Relaxed structures: Ba2Ag2PBi

Films of Ba2Ag2PBi with (11-20) faces were cut to different thicknesses. Each has the bulk's composition, and bare surfaces. The in-plane lattice was held at the bulk's, and all atoms relaxed.

The (11-20) surface of Ba2Ag2PBi (P-6m2), 4.7 Å film, relaxed in PBEsol:
12
Lattice="8.9548 0 0 0 8.1547 0 0 0 15.3542" pbc="T T F"
Bi 0 1.435 6.137
Ag 4.477 0.94 6.544
Ba 2.33 4.242 6.608
Ba 6.625 4.242 6.608
Ag 0 6.945 6.846
P 4.477 6.66 7.001
P 4.477 2.582 8.353
Ag 0 2.867 8.508
Ba 2.33 0.165 8.746
Ba 6.625 0.165 8.746
Ag 4.477 5.017 8.81
Bi 0 5.513 9.217

The (11-20) surface of Ba2Ag2PBi (P-6m2), 7.1 Å film, relaxed in PBEsol:
18
Lattice="8.9548 0 0 0 8.1547 0 0 0 17.7083" pbc="T T F"
Bi 0 1.61 6.151
Ba 2.423 4.17 6.583
Ba 6.532 4.17 6.583
P 4.477 6.661 6.674
Ag 0 7.076 6.655
Ag 4.477 0.988 7.008
Ag 0 2.445 8.854
P 4.477 2.826 8.854
Bi 0 5.264 8.854
Ag 4.477 5.481 8.854
Ba 2.218 8.09 8.854
Ba 6.737 8.09 8.854
Ag 4.477 0.988 10.7
P 4.477 6.661 11.035
Ba 2.423 4.17 11.125
Ba 6.532 4.17 11.125
Ag 0 7.076 11.053
Bi 0 1.61 11.558

The (11-20) surface of Ba2Ag2PBi (P-6m2), 9.4 Å film, relaxed in PBEsol:
24
Lattice="8.9548 0 0 0 8.1547 0 0 0 20.0625" pbc="T T F"
Bi 0 1.611 6.077
Ba 2.436 4.179 6.629
Ba 6.518 4.179 6.629
Ag 0 7.122 6.634
Ag 4.477 0.997 6.939
P 4.477 6.646 6.895
Ag 0 2.548 8.707
P 4.477 2.758 8.771
Bi 0 5.373 8.794
Ba 2.279 8.106 8.875
Ba 6.676 8.106 8.875
Ag 4.477 5.457 9.098
Ag 4.477 1.38 10.964
Ba 2.279 4.029 11.188
Ba 6.676 4.029 11.188
Bi 0 1.295 11.268
P 4.477 6.835 11.292
Ag 0 6.625 11.356
Ag 4.477 5.075 13.123
P 4.477 2.569 13.168
Ba 2.436 0.102 13.433
Ba 6.518 0.102 13.433
Ag 0 3.044 13.429
Bi 0 5.688 13.986
